Tetragonal ScGaAlN3 from first principles

ScGaAlN3 was derived from ScInAlN3 (I4mm; itself made from ScN by substitution) by replacing In by Ga.

The geometry is from PBE (Quantum ESPRESSO, 50 Ry cutoff) under symmetry constraints. Single-point runs followed with LDA (GPAW). Values from the machine-learned potential PET-MAD-S 1.6+D3(BJ) follow a separate relaxation.

Computing times, on virtual CPUs of a shared server
Method | k-points | One run
PBE (Quantum ESPRESSO) | 9×9×9 | 2.9 min on 4 CPUs
LDA (GPAW) | 9×9×9 | not given
PET-MAD-S 1.6+D3(BJ) | n/a | under 1 s on 1 CPU
One run is the wall time to compute the 6-atom cell from scratch, at fixed geometry with those k-points, plus any analysis of its bands, orbitals and charges, which differs between methods.

Property | PBE | PET-MAD-S 1.6+D3(BJ) | LDA
Band gap (eV) | 0.86 | n/a | 0.73
Formation energy (eV/atom) | −0.954 | −1.309 | n/a
Volume per atom (Å³) | 10.03 | 9.62 | n/a
Bulk modulus (GPa) | n/a | 232 | n/a

In PBE the gap is nearly direct; the valence edge is mainly N p; the conduction edge is mainly Sc d.

At 0 K, PET-MAD-S 1.6+D3(BJ) finds no imaginary vibration in a supercell of 48 atoms.

data_ScGaAlN3
_symmetry_space_group_name_H-M 'I4mm'
_symmetry_Int_Tables_number 107
_cell_length_a 3.076
_cell_length_b 3.076
_cell_length_c 12.721
_cell_angle_alpha 90
_cell_angle_beta 90
_cell_angle_gamma 90
loop_
_atom_site_label
_atom_site_fract_x
_atom_site_fract_y
_atom_site_fract_z
N1 0 0 0.8276
N2 0 0 0.1622
N3 0 0 0.5079
Al1 0 0 0.6647
Sc1 0 0 0.3337
Ga1 0 0 0.0039

Sc has 6 N at 2.18 to 2.22 Å; Al has 6 N at 2.00 to 2.18 Å; Ga has 6 N at 2.01 to 2.24 Å.